Ti2Ru2CN (I-4m2)

This crystal was built from Ti2Mo2CN (I-4m2; itself made from Ti2N by substitution) by replacing Mo by Ru.

How was it computed?
VASP relaxed the cell in PBEsol, with PBE PAW potentials (C, N, Ti_sv, Ru_pv), a 520 eV cutoff, Gaussian smearing of 0.1 eV. A copy was also relaxed with the machine-learned potential PET-OMat-S.

Computing times, on virtual CPUs of a shared server
Method | k-points | One run
PBEsol (VASP) | 12×12×12 | 4.4 min on 1 CPU
PET-OMat-S | n/a | under 1 s on 1 CPU
One run is the wall time to compute the 6-atom cell from scratch, at fixed geometry with those k-points, plus any analysis of its bands, orbitals and charges, which differs between methods.

The density of states is a broadened average over interpolated bands, and can be 20% or more from the value at the Fermi level itself. The formation energy's elemental references include diamond-cubic C.

Where are the atoms?
data_Ti2Ru2CN
_symmetry_space_group_name_H-M 'I-4m2'
_symmetry_Int_Tables_number 119
_cell_length_a 4.168
_cell_length_b 4.168
_cell_length_c 7.894
_cell_angle_alpha 90
_cell_angle_beta 90
_cell_angle_gamma 90
loop_
_atom_site_label
_atom_site_fract_x
_atom_site_fract_y
_atom_site_fract_z
C1 0.5 0 0.25
N1 0 0 0
Ti1 0 0 0.2521
Ru1 0 0.5 0.012

What does the calculation predict?
Formation energy (eV/atom): PBEsol gives −0.459, PET-OMat-S gives −0.376
Volume per atom (Å³): PBEsol gives 11.43, PET-OMat-S gives 11.87
Bulk modulus (GPa): PET-OMat-S gives 200
Density of states at E_F (states/eV per atom): PBEsol gives 0.72

It has no band gap in PBEsol, and the states at the Fermi level are mainly Ru d and Ti d. Local-orbital LDA in the program SIESTA disagrees on the formation energy, giving −0.613 eV/atom.

What is known of its stability?
At 0 K, PET-OMat-S finds it unstable, with imaginary vibration in a supercell of 48 atoms (down to 88i cm⁻¹).